Relaxed structures: ScPtSb

In ScPtSb, every Sb atom was replaced by P or As. Each began in the structure of ScPtSb, and the atoms and the lattice relaxed within its symmetry.

ScPtSb (F-43m), relaxed in TM (VASP):
{"group": "F-43m", "cell": {"a": 6.317}, "sites": [["Pt", "4c", 0.25, 0.25, 0.25], ["Sb", "4b", 0, 0, 0.5], ["Sc", "4a", 0, 0, 0]]}

ScPtSb (F-43m), relaxed in LAK (VASP):
{"group": "F-43m", "cell": {"a": 6.419}, "sites": [["Pt", "4c", 0.25, 0.25, 0.25], ["Sb", "4b", 0, 0, 0.5], ["Sc", "4a", 0, 0, 0]]}

ScPtSb (F-43m), relaxed in HSE06 (VASP):
{"group": "F-43m", "cell": {"a": 6.337}, "sites": [["Pt", "4c", 0.25, 0.25, 0.25], ["Sb", "4b", 0, 0, 0.5], ["Sc", "4a", 0, 0, 0]]}

ScPtSb (F-43m), relaxed in sX-LDA (VASP):
{"group": "F-43m", "cell": {"a": 6.257}, "sites": [["Pt", "4c", 0.25, 0.25, 0.25], ["Sb", "4b", 0, 0, 0.5], ["Sc", "4a", 0, 0, 0]]}

ScPtP (F-43m), relaxed in PBEsol (Quantum ESPRESSO):
{"group": "F-43m", "cell": {"a": 5.96}, "sites": [["P", "4b", 0, 0, 0.5], ["Pt", "4c", 0.25, 0.25, 0.25], ["Sc", "4a", 0, 0, 0]]}

ScPtP (F-43m), relaxed in WC (GPAW):
{"group": "F-43m", "cell": {"a": 5.977}, "sites": [["P", "4b", 0, 0, 0.5], ["Pt", "4c", 0.25, 0.25, 0.25], ["Sc", "4a", 0, 0, 0]]}

ScPtP (F-43m), relaxed in TM (VASP):
{"group": "F-43m", "cell": {"a": 5.982}, "sites": [["P", "4b", 0, 0, 0.5], ["Pt", "4c", 0.25, 0.25, 0.25], ["Sc", "4a", 0, 0, 0]]}

ScPtP (F-43m), relaxed in LAK (VASP):
{"group": "F-43m", "cell": {"a": 6.059}, "sites": [["P", "4b", 0, 0, 0.5], ["Pt", "4c", 0.25, 0.25, 0.25], ["Sc", "4a", 0, 0, 0]]}

ScPtP (F-43m), relaxed in HSE06 (VASP):
{"group": "F-43m", "cell": {"a": 5.995}, "sites": [["P", "4b", 0, 0, 0.5], ["Pt", "4c", 0.25, 0.25, 0.25], ["Sc", "4a", 0, 0, 0]]}

ScPtP (F-43m), relaxed in sX-LDA (VASP):
{"group": "F-43m", "cell": {"a": 5.946}, "sites": [["P", "4b", 0, 0, 0.5], ["Pt", "4c", 0.25, 0.25, 0.25], ["Sc", "4a", 0, 0, 0]]}

ScPtAs (F-43m), relaxed in WC (GPAW):
{"group": "F-43m", "cell": {"a": 6.107}, "sites": [["As", "4b", 0, 0, 0.5], ["Pt", "4c", 0.25, 0.25, 0.25], ["Sc", "4a", 0, 0, 0]]}

ScPtAs (F-43m), relaxed in TM (VASP):
{"group": "F-43m", "cell": {"a": 6.108}, "sites": [["As", "4b", 0, 0, 0.5], ["Pt", "4c", 0.25, 0.25, 0.25], ["Sc", "4a", 0, 0, 0]]}

ScPtAs (F-43m), relaxed in LAK (VASP):
{"group": "F-43m", "cell": {"a": 6.192}, "sites": [["As", "4b", 0, 0, 0.5], ["Pt", "4c", 0.25, 0.25, 0.25], ["Sc", "4a", 0, 0, 0]]}

ScPtAs (F-43m), relaxed in sX-LDA (VASP):
{"group": "F-43m", "cell": {"a": 6.046}, "sites": [["As", "4b", 0, 0, 0.5], ["Pt", "4c", 0.25, 0.25, 0.25], ["Sc", "4a", 0, 0, 0]]}

ScPtAs (F-43m), held on the lattice of ScPtSb, relaxed in r2SCAN (VASP):
{"group": "F-43m", "cell": {"a": 6.357}, "sites": [["As", "4b", 0, 0, 0.5], ["Pt", "4c", 0.25, 0.25, 0.25], ["Sc", "4a", 0, 0, 0]]}

ScPtAs (F-43m), held on the lattice of ScPtSb, relaxed in PBEsol (Quantum ESPRESSO):
{"group": "F-43m", "cell": {"a": 6.307}, "sites": [["As", "4b", 0, 0, 0.5], ["Pt", "4c", 0.25, 0.25, 0.25], ["Sc", "4a", 0, 0, 0]]}

ScPtAs (F-43m), held on the lattice of ScPtSb, relaxed in WC (GPAW):
{"group": "F-43m", "cell": {"a": 6.318}, "sites": [["As", "4b", 0, 0, 0.5], ["Pt", "4c", 0.25, 0.25, 0.25], ["Sc", "4a", 0, 0, 0]]}

ScPtAs (F-43m), held on the lattice of ScPtSb, relaxed in TM (VASP):
{"group": "F-43m", "cell": {"a": 6.317}, "sites": [["As", "4b", 0, 0, 0.5], ["Pt", "4c", 0.25, 0.25, 0.25], ["Sc", "4a", 0, 0, 0]]}

ScPtAs (F-43m), held on the lattice of ScPtSb, relaxed in LAK (VASP):
{"group": "F-43m", "cell": {"a": 6.419}, "sites": [["As", "4b", 0, 0, 0.5], ["Pt", "4c", 0.25, 0.25, 0.25], ["Sc", "4a", 0, 0, 0]]}

ScPtAs (F-43m), held on the lattice of ScPtSb, relaxed in sX-LDA (VASP):
{"group": "F-43m", "cell": {"a": 6.257}, "sites": [["As", "4b", 0, 0, 0.5], ["Pt", "4c", 0.25, 0.25, 0.25], ["Sc", "4a", 0, 0, 0]]}
